Relaxed structures: Bi8Te9

Biaxial strain was applied to Bi8Te9 in the (0001) plane. Positive strain is tensile. The atoms and the rest of the lattice relaxed, so that the only stress is the imposed one.

Bi8Te9 (R-3m), relaxed in r2SCAN+D3(BJ):
{"group": "R-3m", "cell": {"a": 4.414, "c": 105.685}, "sites": [["Bi", "6c", 0, 0, 0.1177], ["Bi", "6c", 0, 0, 0.1745], ["Bi", "6c", 0, 0, 0.3525], ["Bi", "6c", 0, 0, 0.4128], ["Te", "3a", 0, 0, 0], ["Te", "6c", 0, 0, 0.0634], ["Te", "6c", 0, 0, 0.2346], ["Te", "6c", 0, 0, 0.2981], ["Te", "6c", 0, 0, 0.4673]]}

Bi8Te9 (R-3m), relaxed in rVV10:
{"group": "R-3m", "cell": {"a": 4.514, "c": 104.674}, "sites": [["Bi", "6c", 0, 0, 0.1176], ["Bi", "6c", 0, 0, 0.1747], ["Bi", "6c", 0, 0, 0.3529], ["Bi", "6c", 0, 0, 0.4118], ["Te", "3a", 0, 0, 0], ["Te", "6c", 0, 0, 0.062], ["Te", "6c", 0, 0, 0.2351], ["Te", "6c", 0, 0, 0.2972], ["Te", "6c", 0, 0, 0.4676]]}

Bi8Te9 (R-3m), -2% biaxial strain in the (0001) plane, relaxed in r2SCAN+D3(BJ):
{"group": "R-3m", "cell": {"a": 4.325, "c": 108.297}, "sites": [["Bi", "6c", 0, 0, 0.1176], ["Bi", "6c", 0, 0, 0.1745], ["Bi", "6c", 0, 0, 0.3524], ["Bi", "6c", 0, 0, 0.4128], ["Te", "3a", 0, 0, 0], ["Te", "6c", 0, 0, 0.0635], ["Te", "6c", 0, 0, 0.2346], ["Te", "6c", 0, 0, 0.2982], ["Te", "6c", 0, 0, 0.4671]]}

Bi8Te9 (R-3m), -2% biaxial strain in the (0001) plane, relaxed in rVV10:
{"group": "R-3m", "cell": {"a": 4.424, "c": 107.116}, "sites": [["Bi", "6c", 0, 0, 0.1176], ["Bi", "6c", 0, 0, 0.1747], ["Bi", "6c", 0, 0, 0.3528], ["Bi", "6c", 0, 0, 0.4119], ["Te", "3a", 0, 0, 0], ["Te", "6c", 0, 0, 0.0621], ["Te", "6c", 0, 0, 0.2351], ["Te", "6c", 0, 0, 0.2973], ["Te", "6c", 0, 0, 0.4676]]}

Bi8Te9 (R-3m), -1% biaxial strain in the (0001) plane, relaxed in r2SCAN+D3(BJ):
{"group": "R-3m", "cell": {"a": 4.369, "c": 106.942}, "sites": [["Bi", "6c", 0, 0, 0.1177], ["Bi", "6c", 0, 0, 0.1745], ["Bi", "6c", 0, 0, 0.3525], ["Bi", "6c", 0, 0, 0.4128], ["Te", "3a", 0, 0, 0], ["Te", "6c", 0, 0, 0.0635], ["Te", "6c", 0, 0, 0.2346], ["Te", "6c", 0, 0, 0.2981], ["Te", "6c", 0, 0, 0.4673]]}

Bi8Te9 (R-3m), -1% biaxial strain in the (0001) plane, relaxed in rVV10:
{"group": "R-3m", "cell": {"a": 4.469, "c": 105.881}, "sites": [["Bi", "6c", 0, 0, 0.1176], ["Bi", "6c", 0, 0, 0.1747], ["Bi", "6c", 0, 0, 0.3529], ["Bi", "6c", 0, 0, 0.4119], ["Te", "3a", 0, 0, 0], ["Te", "6c", 0, 0, 0.0621], ["Te", "6c", 0, 0, 0.2351], ["Te", "6c", 0, 0, 0.2973], ["Te", "6c", 0, 0, 0.4676]]}

Bi8Te9 (R-3m), +1% biaxial strain in the (0001) plane, relaxed in r2SCAN+D3(BJ):
{"group": "R-3m", "cell": {"a": 4.457, "c": 104.45}, "sites": [["Bi", "6c", 0, 0, 0.1177], ["Bi", "6c", 0, 0, 0.1745], ["Bi", "6c", 0, 0, 0.3525], ["Bi", "6c", 0, 0, 0.4127], ["Te", "3a", 0, 0, 0], ["Te", "6c", 0, 0, 0.0633], ["Te", "6c", 0, 0, 0.2346], ["Te", "6c", 0, 0, 0.298], ["Te", "6c", 0, 0, 0.4673]]}

Bi8Te9 (R-3m), +1% biaxial strain in the (0001) plane, relaxed in rVV10:
{"group": "R-3m", "cell": {"a": 4.56, "c": 103.477}, "sites": [["Bi", "6c", 0, 0, 0.1176], ["Bi", "6c", 0, 0, 0.1747], ["Bi", "6c", 0, 0, 0.353], ["Bi", "6c", 0, 0, 0.4117], ["Te", "3a", 0, 0, 0], ["Te", "6c", 0, 0, 0.0619], ["Te", "6c", 0, 0, 0.2352], ["Te", "6c", 0, 0, 0.2972], ["Te", "6c", 0, 0, 0.4676]]}

Bi8Te9 (R-3m), +2% biaxial strain in the (0001) plane, relaxed in r2SCAN+D3(BJ):
{"group": "R-3m", "cell": {"a": 4.501, "c": 103.164}, "sites": [["Bi", "6c", 0, 0, 0.1177], ["Bi", "6c", 0, 0, 0.1745], ["Bi", "6c", 0, 0, 0.3526], ["Bi", "6c", 0, 0, 0.4126], ["Te", "3a", 0, 0, 0], ["Te", "6c", 0, 0, 0.0632], ["Te", "6c", 0, 0, 0.2347], ["Te", "6c", 0, 0, 0.298], ["Te", "6c", 0, 0, 0.4673]]}

Bi8Te9 (R-3m), +2% biaxial strain in the (0001) plane, relaxed in rVV10:
{"group": "R-3m", "cell": {"a": 4.605, "c": 102.287}, "sites": [["Bi", "6c", 0, 0, 0.1176], ["Bi", "6c", 0, 0, 0.1747], ["Bi", "6c", 0, 0, 0.353], ["Bi", "6c", 0, 0, 0.4117], ["Te", "3a", 0, 0, 0], ["Te", "6c", 0, 0, 0.0619], ["Te", "6c", 0, 0, 0.2352], ["Te", "6c", 0, 0, 0.2972], ["Te", "6c", 0, 0, 0.4676]]}

Bi8Te9 (R-3m), +2% biaxial strain in the (0001) plane, other dimensions held, relaxed in r2SCAN+D3(BJ):
{"group": "R-3m", "cell": {"a": 4.501, "c": 105.724}, "sites": [["Bi", "6c", 0, 0, 0.1179], ["Bi", "6c", 0, 0, 0.1743], ["Bi", "6c", 0, 0, 0.3523], ["Bi", "6c", 0, 0, 0.4133], ["Te", "3a", 0, 0, 0], ["Te", "6c", 0, 0, 0.0643], ["Te", "6c", 0, 0, 0.2342], ["Te", "6c", 0, 0, 0.2986], ["Te", "6c", 0, 0, 0.4671]]}

Bi8Te9 (R-3m), +2% biaxial strain in the (0001) plane, other dimensions held, relaxed in rVV10:
{"group": "R-3m", "cell": {"a": 4.605, "c": 104.67}, "sites": [["Bi", "6c", 0, 0, 0.1176], ["Bi", "6c", 0, 0, 0.1745], ["Bi", "6c", 0, 0, 0.3528], ["Bi", "6c", 0, 0, 0.412], ["Te", "3a", 0, 0, 0], ["Te", "6c", 0, 0, 0.0625], ["Te", "6c", 0, 0, 0.235], ["Te", "6c", 0, 0, 0.2976], ["Te", "6c", 0, 0, 0.4673]]}
